Relaxed structures: LiYPdSn

In LiYPdSn, every Sn atom was replaced by Si or Ge. Each began in the structure of LiYPdSn, and the atoms and the lattice relaxed within its symmetry.

LiYPdSn (F-43m), relaxed in PBEsol (VASP):
{"group": "F-43m", "cell": {"a": 6.651}, "sites": [["Li", "4a", 0, 0, 0], ["Pd", "4b", 0, 0, 0.5], ["Sn", "4d", 0.25, 0.25, 0.75], ["Y", "4c", 0.25, 0.25, 0.25]]}

LiYPdSn (F-43m), relaxed in LDA (GPAW):
{"group": "F-43m", "cell": {"a": 6.58}, "sites": [["Li", "4a", 0, 0, 0], ["Pd", "4b", 0, 0, 0.5], ["Sn", "4d", 0.25, 0.25, 0.75], ["Y", "4c", 0.25, 0.25, 0.25]]}

LiYPdSn (F-43m), relaxed in SCAN (GPAW):
{"group": "F-43m", "cell": {"a": 6.686}, "sites": [["Li", "4a", 0, 0, 0], ["Pd", "4b", 0, 0, 0.5], ["Sn", "4d", 0.25, 0.25, 0.75], ["Y", "4c", 0.25, 0.25, 0.25]]}

LiYPdSi (F-43m), relaxed in PBEsol (VASP):
{"group": "F-43m", "cell": {"a": 6.378}, "sites": [["Li", "4a", 0, 0, 0], ["Pd", "4b", 0, 0, 0.5], ["Si", "4d", 0.25, 0.25, 0.75], ["Y", "4c", 0.25, 0.25, 0.25]]}

LiYPdSi (F-43m), relaxed in LDA (GPAW):
{"group": "F-43m", "cell": {"a": 6.324}, "sites": [["Li", "4a", 0, 0, 0], ["Pd", "4b", 0, 0, 0.5], ["Si", "4d", 0.25, 0.25, 0.75], ["Y", "4c", 0.25, 0.25, 0.25]]}

LiYPdGe (F-43m), relaxed in PBEsol (VASP):
{"group": "F-43m", "cell": {"a": 6.439}, "sites": [["Ge", "4d", 0.25, 0.25, 0.75], ["Li", "4a", 0, 0, 0], ["Pd", "4b", 0, 0, 0.5], ["Y", "4c", 0.25, 0.25, 0.25]]}

LiYPdGe (F-43m), relaxed in LDA (GPAW):
{"group": "F-43m", "cell": {"a": 6.376}, "sites": [["Ge", "4d", 0.25, 0.25, 0.75], ["Li", "4a", 0, 0, 0], ["Pd", "4b", 0, 0, 0.5], ["Y", "4c", 0.25, 0.25, 0.25]]}

LiYPdGe (F-43m), relaxed in SCAN (GPAW):
{"group": "F-43m", "cell": {"a": 6.471}, "sites": [["Ge", "4d", 0.25, 0.25, 0.75], ["Li", "4a", 0, 0, 0], ["Pd", "4b", 0, 0, 0.5], ["Y", "4c", 0.25, 0.25, 0.25]]}

LiYPdGe (F-43m), held on the lattice of LiYPdSn, relaxed in r2SCAN (VASP):
{"group": "F-43m", "cell": {"a": 6.716}, "sites": [["Ge", "4d", 0.25, 0.25, 0.75], ["Li", "4a", 0, 0, 0], ["Pd", "4b", 0, 0, 0.5], ["Y", "4c", 0.25, 0.25, 0.25]]}

LiYPdGe (F-43m), held on the lattice of LiYPdSn, relaxed in PBEsol (VASP):
{"group": "F-43m", "cell": {"a": 6.651}, "sites": [["Ge", "4d", 0.25, 0.25, 0.75], ["Li", "4a", 0, 0, 0], ["Pd", "4b", 0, 0, 0.5], ["Y", "4c", 0.25, 0.25, 0.25]]}

LiYPdGe (F-43m), held on the lattice of LiYPdSn, relaxed in LDA (GPAW):
{"group": "F-43m", "cell": {"a": 6.58}, "sites": [["Ge", "4d", 0.25, 0.25, 0.75], ["Li", "4a", 0, 0, 0], ["Pd", "4b", 0, 0, 0.5], ["Y", "4c", 0.25, 0.25, 0.25]]}
